Relaxed structures: AuCo2Sn

The amount of Pd in AuCo2Sn was varied, by putting it in place of one Au atom in cells of 32 and 16 atoms. In each cell the atoms and the lattice relaxed.

AuCo2Sn (P-6m2), spin-polarized, relaxed in PBEsol (VASP):
{"group": "P-6m2", "cell": {"a": 3.994, "c": 4.679}, "sites": [["Au", "1b", 0, 0, 0.5], ["Co", "2h", "1/3", "2/3", 0.2476], ["Sn", "1e", "2/3", "1/3", 0]]}

AuCo2Sn (P-6m2), spin-polarized, relaxed in r2SCAN (GPAW):
{"group": "P-6m2", "cell": {"a": 4.062, "c": 4.807}, "sites": [["Au", "1b", 0, 0, 0.5], ["Co", "2h", "1/3", "2/3", 0.2399], ["Sn", "1e", "2/3", "1/3", 0]]}

Pd substituting for Au in AuCo2Sn (P-6m2), 12.5% Pd, spin-polarized, relaxed in PBEsol (VASP):
{"group": "P-6m2", "cell": {"a": 7.965, "c": 9.359}, "sites": [["Au", "1b", 0, 0, 0.5], ["Au", "3j", 0.0009, 0.5004, 0], ["Au", "3k", 0.5001, 0.0001, 0.5], ["Co", "2i", "2/3", "1/3", 0.1258], ["Co", "2i", "2/3", "1/3", 0.3733], ["Co", "6n", 0.1647, 0.3294, 0.1252], ["Co", "6n", 0.1668, 0.3336, 0.373], ["Pd", "1a", 0, 0, 0], ["Sn", "2h", "1/3", "2/3", 0.2478], ["Sn", "6n", 0.3328, 0.1664, 0.248]]}

Pd substituting for Au in AuCo2Sn (P-6m2), 25% Pd, spin-polarized, relaxed in PBEsol (VASP):
{"group": "Fmm2", "cell": {"a": 8.016, "b": 9.324, "c": 13.701}, "sites": [["Au", "4a", 0, 0, 0.7487], ["Au", "8d", 0.2491, 0, 0.4992], ["Co", "8c", 0, 0.1257, 0.4147], ["Co", "8c", 0, 0.1266, 0.9168], ["Co", "16e", 0.2472, 0.1258, 0.1675], ["Pd", "4a", 0, 0, 0.2493], ["Sn", "8b", 0.25, 0.25, 0.334], ["Sn", "8c", 0, 0.2494, 0.0847]]}

Pd substituting for Au in AuCo2Sn (P-6m2), 25% Pd, spin-polarized, relaxed in r2SCAN (GPAW):
{"group": "Fmm2", "cell": {"a": 8.106, "b": 9.533, "c": 14.015}, "sites": [["Au", "4a", 0, 0, 0.7495], ["Au", "8d", 0.2499, 0, 0.4997], ["Co", "8c", 0, 0.129, 0.416], ["Co", "8c", 0, 0.1301, 0.9162], ["Co", "16e", 0.2496, 0.129, 0.1672], ["Pd", "4a", 0, 0, 0.2497], ["Sn", "8b", 0.25, 0.25, 0.333], ["Sn", "8c", 0, 0.2464, 0.0845]]}
